Mg3ZnHg2S4Se2 (P1)

Mg3ZnHg2S4Se2 was derived from Mg2CdS2Se (Cmc21) by replacing 25% of the Mg by Zn in an ordered pattern, then replacing Cd by Hg.

We optimised the atoms and lattice with plane-wave PBEsol in GPAW. We then ran G0W0@r2SCAN (VASP) on the result. For comparison we relaxed it with the machine-learned potential PET-OMAD-S.

Computing times, on virtual CPUs of a shared Intel Xeon server
Method | k-points | One run
PBEsol (GPAW) | 4×4×4 | 3.3 min on 4 CPUs
r2SCAN (VASP) | 4×4×4 | not given
r2SCAN-L (VASP) | 4×4×4 | not given
HSE06 (VASP) | 3×3×3 | not given
G0W0@r2SCAN (VASP) | 2×2×2 | not given
evGW0@r2SCAN (VASP) | 2×2×2 | not given
PET-OMAD-S | n/a | under 1 s on 1 CPU
One run is the wall time to compute the 12-atom cell from scratch, at fixed geometry with those k-points, plus any analysis of its bands, orbitals and charges, which differs between methods. Semilocal runs correct the energies, forces and stresses of HSE06 (VASP) for a coarse k-mesh, and a single run's time leaves them out.

The G0W0@r2SCAN gap is rough, as its basis and k-mesh aren't fully converged. Spin-orbit coupling is left out of the properties listed below, though the crystal holds Hg. The formation energy's elemental references include the S8 molecule.

The crystal is triclinic (P1). Its primitive cell in POSCAR format:
Mg3ZnHg2S4Se2
1.0
6.124 -3.524 -0.0031
6.1279 3.5308 -0.0001
-0.0017 0.0028 6.6446
Zn Mg S Se Hg
1 3 4 2 2
Direct
0.336 0.0133 0.0012
0.6601 0.9861 0.4996
0.9858 0.665 0.998
0.0174 0.3299 0.4999
0.3323 0.0152 0.6506
0.6558 0.9855 0.13
0.984 0.6666 0.6306
0.0292 0.3209 0.1305
0.3217 0.6905 0.114
0.6776 0.3212 0.6158
0.3177 0.6866 0.5132
0.6825 0.319 0.0162

Method | Band gap (eV) | Formation energy (eV/atom) | Volume per atom (Å³) | Bulk modulus (GPa)
PBEsol | 1.44 | −0.883 | 23.93 | n/a
G0W0@r2SCAN | 2.80 | n/a | n/a | n/a
PET-OMAD-S | n/a | −0.871 | 23.82 | 56

In PBEsol the gap is direct; the valence edge is mainly S p and Se p. The self-consistent evGW0@r2SCAN in the program VASP gives a band gap of 2.93 eV. The hybrid DSH in the program VASP has no result, as it needs a permittivity, and no sound one was reached.

At 0 K, PET-OMAD-S finds no imaginary vibration in a supercell of 24 atoms.